Relaxed structures: Co2V2O7

Films of Co2V2O7 were cut with (010) or (110) faces. Each has the bulk's composition, and bare surfaces. Indices refer to the conventional cell of the ordered crystal (C2/m). The in-plane lattice was held at the bulk's, and all atoms relaxed.

Co2V2O7 (C2/m), spin-polarized, relaxed in PBEsol:
{"group": "C2/m", "cell": {"a": 6.147, "b": 8.456, "c": 4.943, "beta": 101.44}, "sites": [["Co", "4g", 0, 0.3168, 0], ["O", "2c", 0, 0, 0.5], ["O", "4i", 0.0759, 0.5, 0.272], ["O", "8j", 0.2272, 0.1713, 0.198], ["V", "4i", 0.2491, 0.5, 0.61]]}

Co2V2O7 (C2/m), spin-polarized, relaxed in r2SCAN:
{"group": "C2/m", "cell": {"a": 6.333, "b": 8.454, "c": 4.951, "beta": 101.97}, "sites": [["Co", "4g", 0, 0.3131, 0], ["O", "2c", 0, 0, 0.5], ["O", "4i", 0.0791, 0.5, 0.2721], ["O", "8j", 0.2336, 0.1705, 0.2121], ["V", "4i", 0.2478, 0, 0.4005]]}

The (010) surface of Co2V2O7 (C2/m), 8.5 Å film, spin-polarized, relaxed in HSE06:
22
Lattice="4.9344 -0.0944 0 -1.3333 6.3342 0 0 0 20.3258" pbc="T T F"
O 3.531 1.215 6.53
O 0.07 5.025 6.53
Co 0 0 6.751
O 1.801 3.12 7.435
V 2.627 1.646 7.873
V 0.974 4.594 7.873
O 1.243 0.667 8.208
O 2.359 5.573 8.208
O 3.571 1.824 9.241
O 0.03 4.416 9.241
Co 0 0 9.671
Co -0.667 3.167 10.655
O 0.697 1.249 11.084
O 2.904 4.991 11.084
O 3.025 2.406 12.118
O 0.576 3.834 12.118
V 1.641 1.427 12.453
V 1.961 4.813 12.453
O 2.467 -0.047 12.891
Co -0.667 3.167 13.575
O 0.737 1.858 13.796
O 2.864 4.382 13.796

The (010) surface of Co2V2O7 (C2/m), 8.5 Å film, spin-polarized, relaxed in PBEsol:
22
Lattice="4.9432 0.0001 0 -1.2195 6.0253 0 0 0 20.3258" pbc="T T F"
O 3.656 1.26 6.5
O 0.068 4.766 6.5
Co 0 0 6.944
O 1.862 3.013 7.566
V 2.755 1.553 7.915
V 0.969 4.472 7.915
O 1.296 0.574 8.255
O 2.427 5.451 8.255
O 3.693 1.796 9.325
O 0.03 4.229 9.325
Co 0 0 9.635
Co -0.61 3.013 10.691
O 0.64 1.217 11.001
O 3.084 4.809 11.001
O 3.037 2.438 12.07
O 0.687 3.587 12.07
V 1.578 1.46 12.41
V 2.145 4.566 12.41
O 2.472 0 12.76
Co -0.61 3.013 13.381
O 0.677 1.753 13.826
O 3.046 4.272 13.826

The (110) surface of Co2V2O7 (C2/m), 9.8 Å film, spin-polarized, relaxed in HSE06:
22
Lattice="4.9342 -0.0546 0 -0.666 5.309 0 0 0 22.0696" pbc="T T F"
O 1.079 1.638 6.32
O 2.878 3.968 6.539
Co 4.547 0.35 7.086
V 2.119 2.614 7.2
O 3.268 1.621 7.994
O 1.047 3.228 8.453
O 0.206 0.133 8.959
V 0.483 4.246 9.71
Co 3.741 1.282 10.074
O 1.87 4.9 10.448
O 4.49 3.187 10.689
O 2.277 2.149 11.38
O -0.038 0.491 11.622
Co 3.025 4.054 11.996
V 1.349 1.144 12.36
O 1.626 5.258 13.111
O 0.786 2.163 13.616
O 3.498 3.715 14.075
V -0.287 2.776 14.869
Co 2.22 4.986 14.983
O 3.888 1.368 15.531
O 0.753 3.752 15.75

The (110) surface of Co2V2O7 (C2/m), 9.8 Å film, spin-polarized, relaxed in PBEsol:
22
Lattice="4.9432 0 0 -0.6098 5.1912 0 0 0 22.0696" pbc="T T F"
O 0.919 1.696 6.49
O 2.899 4.11 6.636
Co 4.476 0.509 7.14
V 2.074 2.717 7.271
O 3.23 1.702 8.05
O 1.101 3.383 8.562
O 0.045 0.234 8.973
V 0.422 4.294 9.855
Co 3.751 1.324 10.094
O 1.877 4.995 10.58
O 4.509 3.067 10.706
O 2.328 2.231 11.364
O 0.017 0.303 11.49
Co 3.086 3.974 11.975
V 1.472 1.004 12.214
O 1.85 5.064 13.097
O 0.793 1.915 13.508
O 3.607 3.596 14.019
V -0.18 2.581 14.798
Co 2.362 4.789 14.93
O 3.939 1.189 15.433
O 0.975 3.602 15.579

The (110) surface of Co2V2O7 (C2/m), 9.8 Å film, spin-polarized, relaxed in r2SCAN:
22
Lattice="4.9515 -0.022 0 -0.634 5.2426 0 0 0 22.0696" pbc="T T F"
O 1.029 1.611 6.375
O 2.882 3.996 6.586
Co 4.541 0.384 7.119
V 2.103 2.615 7.233
O 3.27 1.628 8.034
O 1.04 3.208 8.507
O 0.157 0.157 8.978
V 0.483 4.223 9.78
Co 3.759 1.305 10.073
O 1.901 4.905 10.492
O 4.525 3.137 10.755
O 2.3 2.18 11.315
O -0.027 0.434 11.577
Co 3.066 4.012 11.996
V 1.39 1.116 12.289
O 1.717 5.182 13.092
O 0.834 2.132 13.563
O 3.555 3.69 14.035
V -0.229 2.725 14.837
Co 2.285 4.933 14.95
O 3.943 1.321 15.483
O 0.845 3.728 15.694
